Relaxed structures: Sc6SbSe5

Films of Sc6SbSe5 with (010) faces were cut to different thicknesses. Each has the bulk's composition, and bare surfaces. Indices refer to the conventional cell of the ordered crystal (C2/m). On the cubic axes of the simpler crystal in which Se and Sb aren't told apart, (010) is of the type {110}. The in-plane lattice was held at the bulk's, and all atoms relaxed.

The (010) surface of Sc6SbSe5 (C2/m), 5.8 Å film, relaxed in r2SCAN:
12
Lattice="6.7838 -0.0013 0 -2.2624 6.3917 0 0 0 16.9704" pbc="T T F"
Se 0 0 6.479
Se 2.261 3.195 6.479
Sc 4.444 1.486 6.702
Sc 0.078 4.905 6.702
Se 3.392 -0.001 8.485
Sc 1.195 1.552 8.485
Sb -1.131 3.196 8.485
Sc 3.326 4.839 8.485
Sc 4.444 1.486 10.268
Sc 0.078 4.905 10.268
Se 0 0 10.491
Se 2.261 3.195 10.491

The (010) surface of Sc6SbSe5 (C2/m), 5.8 Å film, relaxed in PBEsol:
12
Lattice="6.7028 0.0003 0 -2.2339 6.3107 0 0 0 16.9704" pbc="T T F"
Se 0 0 6.489
Se 2.234 3.156 6.489
Sc 4.392 1.47 6.712
Sc 0.077 4.841 6.712
Se 3.351 0 8.485
Sc 1.189 1.528 8.485
Sb -1.117 3.155 8.485
Sc 3.28 4.783 8.485
Sc 4.392 1.47 10.258
Sc 0.077 4.841 10.258
Se 0 0 10.481
Se 2.234 3.156 10.482

The (010) surface of Sc6SbSe5 (C2/m), 11.6 Å film, relaxed in r2SCAN:
24
Lattice="6.7838 -0.0013 0 -2.2624 6.3917 0 0 0 22.7651" pbc="T T F"
Se 0 0 6.387
Se 2.261 3.195 6.384
Sc 4.379 1.395 6.693
Sc 0.142 4.995 6.693
Sc 1.212 1.54 8.286
Sc 3.309 4.85 8.286
Sb -1.131 3.196 8.395
Se 3.392 -0.001 8.629
Se 2.261 3.195 10.335
Se 0 0 10.371
Sc 4.508 1.559 10.445
Sc 0.013 4.831 10.445
Sc 1.144 1.635 12.32
Sc 3.377 4.755 12.32
Se 3.392 -0.001 12.43
Se -1.131 3.196 12.394
Se 2.261 3.195 14.136
Sb 0 0 14.37
Sc 4.44 1.654 14.479
Sc 0.081 4.736 14.479
Sc 1.273 1.799 16.072
Sc 3.248 4.591 16.072
Se 3.392 -0.001 16.381
Se -1.131 3.196 16.378

The (010) surface of Sc6SbSe5 (C2/m), 11.6 Å film, relaxed in PBEsol:
24
Lattice="6.7028 0.0003 0 -2.2339 6.3107 0 0 0 22.7651" pbc="T T F"
Se 0 0 6.437
Se 2.234 3.156 6.435
Sc 4.343 1.401 6.758
Sc 0.126 4.91 6.758
Sc 1.201 1.517 8.346
Sc 3.268 4.794 8.346
Sb -1.117 3.155 8.465
Se 3.351 0 8.653
Se 2.234 3.156 10.325
Se 0 0 10.379
Sc 4.438 1.529 10.485
Sc 0.031 4.782 10.485
Sc 1.148 1.626 12.28
Sc 3.321 4.685 12.28
Se 3.351 0 12.44
Se -1.117 3.155 12.387
Se 2.234 3.156 14.112
Sb 0 0 14.3
Sc 4.385 1.638 14.419
Sc 0.084 4.673 14.419
Sc 1.243 1.755 16.008
Sc 3.226 4.556 16.008
Se 3.351 0 16.33
Se -1.117 3.155 16.328

The (010) surface of Sc6SbSe5 (C2/m), 17.4 Å film, relaxed in r2SCAN:
36
Lattice="6.7838 -0.0013 0 -2.2624 6.3917 0 0 0 28.5599" pbc="T T F"
Se 0 0 6.349
Se 2.261 3.195 6.353
Sc 4.377 1.398 6.65
Sc 0.144 4.993 6.65
Sc 1.207 1.536 8.253
Sb -1.131 3.196 8.346
Sc 3.314 4.854 8.253
Se 3.392 -0.001 8.581
Se 2.261 3.195 10.308
Se 0 0 10.353
Sc 4.511 1.56 10.398
Sc 0.01 4.831 10.398
Sc 1.172 1.669 12.318
Se -1.131 3.196 12.322
Sc 3.349 4.722 12.318
Se 3.392 -0.001 12.355
Sb 0 0 14.28
Sc 4.439 1.664 14.28
Se 2.261 3.195 14.28
Sc 0.082 4.726 14.28
Se 3.392 -0.001 16.205
Sc 1.172 1.669 16.242
Se -1.131 3.196 16.238
Sc 3.349 4.722 16.242
Se 0 0 18.207
Sc 4.511 1.56 18.162
Sc 0.01 4.831 18.162
Se 2.261 3.195 18.252
Se 3.392 -0.001 19.978
Sb -1.131 3.196 20.214
Sc 1.207 1.536 20.307
Sc 3.314 4.854 20.307
Sc 4.377 1.398 21.91
Sc 0.144 4.993 21.91
Se 0 0 22.211
Se 2.261 3.195 22.207

The (010) surface of Sc6SbSe5 (C2/m), 17.4 Å film, relaxed in PBEsol:
36
Lattice="6.7028 0.0003 0 -2.2339 6.3107 0 0 0 28.5599" pbc="T T F"
Se 0 0 6.442
Se 2.234 3.156 6.446
Sc 4.342 1.404 6.754
Sc 0.127 4.907 6.754
Sc 1.198 1.511 8.358
Sc 3.271 4.8 8.358
Sb -1.117 3.155 8.457
Se 3.351 0 8.641
Se 2.234 3.156 10.341
Se 0 0 10.405
Sc 4.435 1.527 10.473
Sc 0.034 4.785 10.473
Sc 1.166 1.647 12.317
Se -1.117 3.155 12.345
Sc 3.303 4.664 12.317
Se 3.351 0 12.404
Sb 0 0 14.28
Sc 4.393 1.649 14.28
Se 2.234 3.156 14.28
Sc 0.076 4.662 14.28
Se 3.351 0 16.156
Sc 1.166 1.647 16.243
Se -1.117 3.155 16.215
Sc 3.303 4.664 16.243
Sc 4.435 1.527 18.087
Sc 0.034 4.785 18.087
Se 0 0 18.155
Se 2.234 3.156 18.219
Se 3.351 0 19.919
Sb -1.117 3.155 20.102
Sc 1.198 1.511 20.202
Sc 3.271 4.8 20.202
Sc 4.342 1.404 21.806
Sc 0.127 4.907 21.806
Se 0 0 22.118
Se 2.234 3.156 22.114
